Crystal record: MgRh2 (Fd-3m)

The starting structure is a calculated one from the Open Quantum Materials Database.

We optimised the atoms and lattice with plane-wave r2SCAN in our DFT code, keeping the symmetry. For comparison we relaxed it with the hybrid HSE06 (our DFT code), PBEsol (our DFT code) and the machine-learned potential PET-OMat-S.

Computing times, on virtual CPUs of a shared AMD EPYC server
Method | k-points | One run
r2SCAN (our DFT code) | 9×9×9 | 31 s on 1 CPU
r2SCAN (VASP) | 9×9×9 | not given
PBEsol (our DFT code) | 9×9×9 | 20 s on 1 CPU
r2SCAN (our DFT code, second run) | 9×9×9 | 18 s on 1 CPU
OFR2 (VASP) | 9×9×9 | not given
HSE06 (our DFT code) | 7×7×7 | 34 s on 4 CPUs
HSEsol (our DFT code) | 7×7×7 | 37 s on 4 CPUs
PET-OMat-S | n/a | under 1 s on 1 CPU
PBEsol+DMFT (w2dynamics) | 14×14×14 | not given
One run is the wall time to compute the 6-atom cell from scratch, at fixed geometry with those k-points, plus any analysis of its bands, orbitals and charges, which differs between methods. DMFT's k-points and times are for primitive cells, which can have fewer atoms, and one run covers its bands and all the iterations of its loop.

HSE06 tends to make a metal's bands too wide and its moments too large, so a GGA is often nearer to measurement. The density of states is a broadened average over interpolated bands, and can be 20% or more from the value at the Fermi level itself.

The crystal is cubic (Fd-3m). Its primitive cell in extended XYZ format, in Å:
6
Lattice="0 3.6192 3.6192 3.6192 0 3.6192 3.6192 3.6192 0" pbc="T T T"
Mg 5.429 5.429 5.429
Mg 3.619 3.619 3.619
Rh 0.905 0.905 0.905
Rh 0.905 2.714 2.714
Rh 2.714 2.714 0.905
Rh 2.714 0.905 2.714

Property | Method and value
Formation energy (eV/atom) | r2SCAN gives −0.248, HSE06 gives −0.323, PBEsol gives −0.195, PET-OMat-S gives −0.260
Volume per atom (Å³) | r2SCAN gives 15.80, HSE06 gives 15.65, PBEsol gives 15.64, PET-OMat-S gives 16.18
Bulk modulus (GPa) | HSE06 gives 167, PBEsol gives 169, PET-OMat-S gives 156
Density of states at E_F (states/eV per atom) | r2SCAN gives 0.95, HSE06 gives 0.62, PBEsol gives 1.06
Shear modulus (GPa) | PBEsol gives 65, PET-OMat-S gives 64
Debye temperature from elasticity (K) | PBEsol gives 378, PET-OMat-S gives 377
Highest phonon at Γ (cm⁻¹) | PBEsol gives 340, PET-OMat-S gives 332

It has no band gap in r2SCAN, and the states at the Fermi level are mainly Rh d. It has none in HSE06 or HSEsol either. Dynamical mean-field theory (PBEsol+DMFT in w2dynamics; U = 4.5 eV and J = 0.67 eV on Rh d) describes the paramagnet at 600 K. Such results depend on U and J. The paramagnet is a Fermi liquid. It has a mass enhancement of 1.2 and no large unscreened d moment.

At 0 K, PBEsol finds it unstable, with imaginary vibration at the zone centre (down to 38i cm⁻¹).